Computed properties of MgPd2PtN3F3 (Pm)

This crystal was derived from MgPt3N3F3 (Pm; itself made from MgPt3O6 by substitution) by replacing 66.7% of the Pt by Pd in an ordered pattern.

Method
PBE: plane-wave DFT (Quantum ESPRESSO), gave the structure
PET-MAD-S 1.6: machine-learned potential, relaxed for itself

Computing times, on virtual CPUs of a shared server
Method | k-points | One run
PBE (Quantum ESPRESSO) | 6×11×4 | 2.2 min on 8 CPUs
PET-MAD-S 1.6 | n/a | under 1 s on 1 CPU
One run is the wall time to compute the 10-atom cell from scratch, at fixed geometry with those k-points, plus any analysis of its bands, orbitals and charges, which differs between methods.

The density of states is a broadened average over interpolated bands, and can be 20% or more from the value at the Fermi level itself.

Structure
The crystal is monoclinic (Pm). Its primitive cell in fractional coordinates:
a, b, c = 6.242, 3.082, 7.842 Å; α, β, γ = 90°, 115.59°, 90°
N 0.7035 0 0.0327
N 0.3004 0 0.0039
N 0.6402 0.5 0.3456
F 0.8169 0 0.7038
F 0.1754 0 0.2892
F 0.3759 0.5 0.5939
Mg 0.4982 0 0.4969
Pd 0.971 0.5 0.4649
Pd 0.9905 0 0.9979
Pt 0.528 0.5 0.0712

Properties
Property | Method and value
Formation energy (eV/atom) | PBE gives −0.462, PET-MAD-S 1.6 gives −0.575
Volume per atom (Å³) | PBE gives 13.61, PET-MAD-S 1.6 gives 12.84
Density of states within 0.4 eV of E_F (states/eV per atom) | PBE gives 0.36

It has no band gap in PBE.

Stability
At 0 K, PET-MAD-S 1.6 finds a vibration that is very soft or unstable.